Orthorhombic Mo2NiRh from first principles

Mo2NiRh was derived from Mo2IrRh (Cmmm) by replacing Ir by Ni.

How was it computed?
The geometry is from r2SCAN (our DFT code, 500 eV cutoff) under symmetry constraints. Values from the hybrid HSE06 (our DFT code) follow a separate relaxation.

Computing times, on virtual CPUs of a shared AMD EPYC server
Method | k-points | One run
r2SCAN (our DFT code) | 8×8×14 | 48 s on 1 CPU
SCAN (VASP) | 8×8×14 | not given
MS-PBEl (VASP) | 8×8×14 | not given
HISS (our DFT code) | 7×7×11 | 42 s on 4 CPUs
HSE06 (our DFT code) | 7×7×11 | 41 s on 4 CPUs
One run is the wall time to compute the 4-atom cell from scratch, at fixed geometry with those k-points, plus any analysis of its bands, orbitals and charges, which differs between methods.

The properties listed below are for a state with no moment on Ni. The plasma energy is the unscreened one, from the bands' slopes on the Fermi surface, which was sampled on a fine grid of its own, and not on the k-mesh. It is not the plasmon's energy, which is shifted by transitions between bands. Among metals that have been measured, Drude fits to optical data mostly come within 10% of such values for simple and noble metals. They are up to about 40% lower for transition metals and their compounds, and lower still for strongly correlated ones. The mean over directions is a root mean square. The resistivity is only the part that phonons cause in a perfect, ordered crystal, by the Boltzmann equation with harmonic phonons and no thermal expansion. In tests, half of 74 compounds measured 1.1 to 2 times r2SCAN's value, or 1.2 to 2.1 times PBEsol's, in part from their defects. A quarter measured more, carbides often several times as much, and a few about a third less than was computed. The mean over directions is the inverse of the mean conductivity, and is near a polycrystal's value. HSE06 tends to make a metal's bands too wide and its moments too large, so a GGA is often nearer to measurement.

Where are the atoms?
The crystal is orthorhombic, Cmmm (No. 65), with a = 5.308 Å, b = 7.743 Å, c = 2.682 Å. Its sites are Mo 4e (1/4, 1/4, 0); Rh 2c (0, 1/2, 1/2); Ni 2d (0, 0, 1/2).

What does the calculation predict?
Property | r2SCAN | HSE06
Formation energy (eV/atom) | −0.045 | −0.016
Volume per atom (Å³) | 13.78 | 13.57
Resistivity from phonons at 300 K (mean over directions), in μΩ cm | 17.4 | n/a
Drude plasma energy (mean over directions), in eV | 6.10 | n/a

It has no band gap in r2SCAN, and the states at the Fermi level are mainly Mo d and Ni d. It has none in HISS or HSE06 either.

What is known of its stability?
At 0 K, r2SCAN finds no imaginary vibration in a supercell of 180 atoms.